Relaxed structures: SrSe

Shear strain was applied to SrSe between [001] and [110]. The strain is the decrease of the right angle between them, in hundredths of a radian. Only the atoms relaxed in the strained cells.

SrSe (Fm-3m), +1.2% shear strain between [001] and [110], relaxed in LDA (VASP):
{"group": "C2/m", "cell": {"a": 7.471, "b": 4.338, "c": 4.338, "beta": 124.81}, "sites": [["Se", "2d", 0, 0.5, 0.5], ["Sr", "2a", 0, 0, 0]]}

SrSe (Fm-3m), +1.2% shear strain between [001] and [110], relaxed in r2SCAN (GPAW):
{"group": "C2/m", "cell": {"a": 7.639, "b": 4.436, "c": 4.436, "beta": 124.81}, "sites": [["Se", "2d", 0, 0.5, 0.5], ["Sr", "2a", 0, 0, 0]]}

SrSe (Fm-3m), +2.4% shear strain between [001] and [110], relaxed in LDA (VASP):
{"group": "C2/m", "cell": {"a": 7.429, "b": 4.338, "c": 4.338, "beta": 124.35}, "sites": [["Se", "2d", 0, 0.5, 0.5], ["Sr", "2a", 0, 0, 0]]}

SrSe (Fm-3m), +2.4% shear strain between [001] and [110], relaxed in r2SCAN (GPAW):
{"group": "C2/m", "cell": {"a": 7.596, "b": 4.436, "c": 4.436, "beta": 124.35}, "sites": [["Se", "2d", 0, 0.5, 0.5], ["Sr", "2a", 0, 0, 0]]}

SrSe (Fm-3m), +3.6% shear strain between [001] and [110], relaxed in LDA (VASP):
{"group": "C2/m", "cell": {"a": 7.386, "b": 4.338, "c": 4.339, "beta": 123.88}, "sites": [["Se", "2d", 0, 0.5, 0.5], ["Sr", "2a", 0, 0, 0]]}

SrSe (Fm-3m), +3.6% shear strain between [001] and [110], relaxed in r2SCAN (GPAW):
{"group": "C2/m", "cell": {"a": 7.552, "b": 4.436, "c": 4.436, "beta": 123.88}, "sites": [["Se", "2d", 0, 0.5, 0.5], ["Sr", "2a", 0, 0, 0]]}
